HfZr4TaN6 (P3m1)

HfZr4TaN6 was modelled from HfZr4MoN6 (P3m1; itself made from ZrN by substitution) by replacing Mo by Ta.

How was it computed?
The DFT code relaxed the cell in r2SCAN, with the DFT code's soft PAW datasets, plane waves to 500 eV, Gaussian smearing of 0.1 eV. A copy was also relaxed with PBEsol.

Computing times, on virtual CPUs of a shared AMD EPYC server
Method | k-points | One run
r2SCAN | 12×12×2 | 58 s on 1 CPU
PBEsol | 12×12×2 | 32 s on 1 CPU
r2SCAN+SOC | 12×12×2 | 2.2 min on 1 CPU
HSE06 | 11×11×2 | 54 s on 6 CPUs
One run is the wall time to compute the 12-atom cell from scratch, at fixed geometry with those k-points, plus any analysis of its bands, orbitals and charges, which differs between methods.

The resistivity is only the part that phonons cause in a perfect, ordered crystal, by the Boltzmann equation with harmonic phonons and no thermal expansion. In tests, half of 74 compounds measured 1.1 to 2 times r2SCAN's value, or 1.2 to 2.1 times PBEsol's, in part from their defects. A quarter measured more, carbides often several times as much, and a few about a third less than was computed. Spin-orbit coupling is left out, and can matter with Hf or Ta: in tests with Ta, W, Re, Ir and Pt, leaving it out put the resistivity 4 to 36% low. The mean over directions is the inverse of the mean conductivity, and is near a polycrystal's value.

What does the calculation predict?
Property | Method and value
Formation energy (eV/atom) | r2SCAN gives −1.773, PBEsol gives −1.771
Volume per atom (Å³) | r2SCAN gives 11.70, PBEsol gives 11.46
Resistivity from phonons at 300 K (mean over directions), in μΩ cm | r2SCAN gives 41.1, PBEsol gives 29.0
Bulk modulus (GPa) | PBEsol gives 281

It has no band gap in r2SCAN, and the states at the Fermi level are mainly Zr d. It has none in HSE06 either.

What is known of its stability?
At 0 K, r2SCAN finds no imaginary vibration in a supercell of 600 atoms.

Where are the atoms?
data_HfZr4TaN6
_symmetry_space_group_name_H-M 'P3m1'
_symmetry_Int_Tables_number 156
_cell_length_a 3.135
_cell_length_b 3.135
_cell_length_c 16.491
_cell_angle_alpha 90
_cell_angle_beta 90
_cell_angle_gamma 120
loop_
_atom_site_label
_atom_site_fract_x
_atom_site_fract_y
_atom_site_fract_z
N1 0.3333 0.6667 0.995
N2 0.3333 0.6667 0.1659
N3 0.3333 0.6667 0.3336
N4 0.3333 0.6667 0.5025
N5 0.3333 0.6667 0.6658
N6 0.3333 0.6667 0.8372
Zr1 0.6667 0.3333 0.0838
Zr2 0 0 0.2495
Zr3 0.6667 0.3333 0.4174
Zr4 0.6667 0.3333 0.7488
Ta1 0 0 0.9163
Hf1 0 0 0.5842